Relaxed structures: Zr5Te2Se2

Biaxial strain was applied to Zr5Te2Se2 in the (100) plane. Positive strain is tensile. Indices refer to the conventional cell of the ordered crystal (C2/m). The atoms and the rest of the lattice relaxed, so that the only stress is the imposed one.

Zr5Te2Se2 (C2/m), -1% biaxial strain in the (100) plane, relaxed in LDA (VASP):
{"group": "C2/m", "cell": {"a": 14.727, "b": 3.656, "c": 9.991, "beta": 132.57}, "sites": [["Se", "4i", 0.2429, 0.5, 0.7974], ["Te", "4i", 0.0498, 0, 0.3541], ["Zr", "2a", 0, 0, 0], ["Zr", "4i", 0.1339, 0.5, 0.9323], ["Zr", "4i", 0.187, 0.5, 0.3195]]}

Zr5Te2Se2 (C2/m), +1% biaxial strain in the (100) plane, relaxed in LDA (VASP):
{"group": "C2/m", "cell": {"a": 14.642, "b": 3.73, "c": 10.193, "beta": 133.3}, "sites": [["Se", "4i", 0.2395, 0.5, 0.7951], ["Te", "4i", 0.0494, 0, 0.3458], ["Zr", "2a", 0, 0, 0], ["Zr", "4i", 0.1358, 0.5, 0.9388], ["Zr", "4i", 0.1889, 0.5, 0.3174]]}

Zr5Te2Se2 (C2/m), +2% biaxial strain in the (100) plane, relaxed in LDA (VASP):
{"group": "C2/m", "cell": {"a": 14.607, "b": 3.767, "c": 10.294, "beta": 133.66}, "sites": [["Se", "4i", 0.2378, 0.5, 0.7942], ["Te", "4i", 0.0496, 0, 0.3418], ["Zr", "2a", 0, 0, 0], ["Zr", "4i", 0.1367, 0.5, 0.9418], ["Zr", "4i", 0.19, 0.5, 0.3161]]}

Zr5Te2Se2 (C2/m), +2% biaxial strain in the (100) plane, other dimensions held, relaxed in LDA (VASP):
{"group": "C2/m", "cell": {"a": 14.818, "b": 3.767, "c": 10.293, "beta": 133.5}, "sites": [["Se", "4i", 0.2419, 0.5, 0.7991], ["Te", "4i", 0.0514, 0, 0.3439], ["Zr", "2a", 0, 0, 0], ["Zr", "4i", 0.1354, 0.5, 0.9379], ["Zr", "4i", 0.1887, 0.5, 0.3151]]}
